Relaxed structures: Zn4SSeTe2

In Zn4SSeTe2, every Zn atom was replaced by Mg, Cd or Hg. Each began in the structure of Zn4SSeTe2, and the atoms and the lattice relaxed within its symmetry.

Zn4SSeTe2 (P3m1), relaxed in LDA (SIESTA):
{"group": "P3m1", "cell": {"a": 4.082, "c": 13.416}, "sites": [["S", "1b", "1/3", "2/3", 0.8192], ["Se", "1c", "2/3", "1/3", 0.0494], ["Te", "1b", "1/3", "2/3", 0.3066], ["Te", "1c", "2/3", "1/3", 0.5771], ["Zn", "1b", "1/3", "2/3", 0.5009], ["Zn", "1b", "1/3", "2/3", 0.9924], ["Zn", "1c", "2/3", "1/3", 0.2308], ["Zn", "1c", "2/3", "1/3", 0.7736]]}

Mg4SSeTe2 (P3m1), relaxed in r2SCAN (VASP):
{"group": "P3m1", "cell": {"a": 4.346, "c": 14.078}, "sites": [["Mg", "1b", "1/3", "2/3", 0.5034], ["Mg", "1b", "1/3", "2/3", 0.9921], ["Mg", "1c", "2/3", "1/3", 0.2279], ["Mg", "1c", "2/3", "1/3", 0.7786], ["S", "1b", "1/3", "2/3", 0.8193], ["Se", "1c", "2/3", "1/3", 0.0449], ["Te", "1b", "1/3", "2/3", 0.3044], ["Te", "1c", "2/3", "1/3", 0.5794]]}

Mg4SSeTe2 (P3m1), relaxed in PBE (VASP):
{"group": "P3m1", "cell": {"a": 4.379, "c": 14.17}, "sites": [["Mg", "1b", "1/3", "2/3", 0.5038], ["Mg", "1b", "1/3", "2/3", 0.9916], ["Mg", "1c", "2/3", "1/3", 0.228], ["Mg", "1c", "2/3", "1/3", 0.7791], ["S", "1b", "1/3", "2/3", 0.8189], ["Se", "1c", "2/3", "1/3", 0.0446], ["Te", "1b", "1/3", "2/3", 0.3045], ["Te", "1c", "2/3", "1/3", 0.5796]]}

Mg4SSeTe2 (P3m1), relaxed in PBEsol (GPAW):
{"group": "P3m1", "cell": {"a": 4.341, "c": 14.002}, "sites": [["Mg", "1b", "1/3", "2/3", 0.504], ["Mg", "1b", "1/3", "2/3", 0.9918], ["Mg", "1c", "2/3", "1/3", 0.2276], ["Mg", "1c", "2/3", "1/3", 0.7801], ["S", "1b", "1/3", "2/3", 0.8182], ["Se", "1c", "2/3", "1/3", 0.0436], ["Te", "1b", "1/3", "2/3", 0.3044], ["Te", "1c", "2/3", "1/3", 0.5802]]}

Mg4SSeTe2 (P3m1), relaxed in LDA (SIESTA):
{"group": "P3m1", "cell": {"a": 4.337, "c": 13.925}, "sites": [["Mg", "1b", "1/3", "2/3", 0.5045], ["Mg", "1b", "1/3", "2/3", 0.9919], ["Mg", "1c", "2/3", "1/3", 0.2283], ["Mg", "1c", "2/3", "1/3", 0.7804], ["S", "1b", "1/3", "2/3", 0.8176], ["Se", "1c", "2/3", "1/3", 0.0432], ["Te", "1b", "1/3", "2/3", 0.3041], ["Te", "1c", "2/3", "1/3", 0.58]]}

Cd4SSeTe2 (P3m1), relaxed in r2SCAN (VASP):
{"group": "P3m1", "cell": {"a": 4.448, "c": 14.513}, "sites": [["Cd", "1b", "1/3", "2/3", 0.5018], ["Cd", "1b", "1/3", "2/3", 0.9934], ["Cd", "1c", "2/3", "1/3", 0.232], ["Cd", "1c", "2/3", "1/3", 0.7727], ["S", "1b", "1/3", "2/3", 0.8175], ["Se", "1c", "2/3", "1/3", 0.0489], ["Te", "1b", "1/3", "2/3", 0.307], ["Te", "1c", "2/3", "1/3", 0.5767]]}

Cd4SSeTe2 (P3m1), relaxed in PBE (VASP):
{"group": "P3m1", "cell": {"a": 4.488, "c": 14.658}, "sites": [["Cd", "1b", "1/3", "2/3", 0.5018], ["Cd", "1b", "1/3", "2/3", 0.9931], ["Cd", "1c", "2/3", "1/3", 0.2326], ["Cd", "1c", "2/3", "1/3", 0.772], ["S", "1b", "1/3", "2/3", 0.8175], ["Se", "1c", "2/3", "1/3", 0.0495], ["Te", "1b", "1/3", "2/3", 0.3072], ["Te", "1c", "2/3", "1/3", 0.5763]]}

Cd4SSeTe2 (P3m1), relaxed in LDA (SIESTA):
{"group": "P3m1", "cell": {"a": 4.374, "c": 14.283}, "sites": [["Cd", "1b", "1/3", "2/3", 0.5018], ["Cd", "1b", "1/3", "2/3", 0.9924], ["Cd", "1c", "2/3", "1/3", 0.2321], ["Cd", "1c", "2/3", "1/3", 0.7736], ["S", "1b", "1/3", "2/3", 0.8168], ["Se", "1c", "2/3", "1/3", 0.0486], ["Te", "1b", "1/3", "2/3", 0.3074], ["Te", "1c", "2/3", "1/3", 0.5774]]}

Hg4SSeTe2 (P3m1), relaxed in r2SCAN (VASP):
{"group": "P3m1", "cell": {"a": 4.473, "c": 14.637}, "sites": [["Hg", "1b", "1/3", "2/3", 0.5006], ["Hg", "1b", "1/3", "2/3", 0.9939], ["Hg", "1c", "2/3", "1/3", 0.2335], ["Hg", "1c", "2/3", "1/3", 0.7703], ["S", "1b", "1/3", "2/3", 0.8175], ["Se", "1c", "2/3", "1/3", 0.051], ["Te", "1b", "1/3", "2/3", 0.3078], ["Te", "1c", "2/3", "1/3", 0.5754]]}

Hg4SSeTe2 (P3m1), relaxed in PBE (VASP):
{"group": "P3m1", "cell": {"a": 4.527, "c": 14.813}, "sites": [["Hg", "1b", "1/3", "2/3", 0.5007], ["Hg", "1b", "1/3", "2/3", 0.9938], ["Hg", "1c", "2/3", "1/3", 0.2339], ["Hg", "1c", "2/3", "1/3", 0.7697], ["S", "1b", "1/3", "2/3", 0.8177], ["Se", "1c", "2/3", "1/3", 0.0515], ["Te", "1b", "1/3", "2/3", 0.3079], ["Te", "1c", "2/3", "1/3", 0.5749]]}

Hg4SSeTe2 (P3m1), relaxed in PBEsol (GPAW):
{"group": "P3m1", "cell": {"a": 4.434, "c": 14.504}, "sites": [["Hg", "1b", "1/3", "2/3", 0.5007], ["Hg", "1b", "1/3", "2/3", 0.994], ["Hg", "1c", "2/3", "1/3", 0.2339], ["Hg", "1c", "2/3", "1/3", 0.7703], ["S", "1b", "1/3", "2/3", 0.8171], ["Se", "1c", "2/3", "1/3", 0.051], ["Te", "1b", "1/3", "2/3", 0.3079], ["Te", "1c", "2/3", "1/3", 0.5752]]}

Hg4SSeTe2 (P3m1), relaxed in LDA (SIESTA):
{"group": "P3m1", "cell": {"a": 4.425, "c": 14.43}, "sites": [["Hg", "1b", "1/3", "2/3", 0.5017], ["Hg", "1b", "1/3", "2/3", 0.9925], ["Hg", "1c", "2/3", "1/3", 0.2325], ["Hg", "1c", "2/3", "1/3", 0.7737], ["S", "1b", "1/3", "2/3", 0.816], ["Se", "1c", "2/3", "1/3", 0.049], ["Te", "1b", "1/3", "2/3", 0.3076], ["Te", "1c", "2/3", "1/3", 0.5769]]}
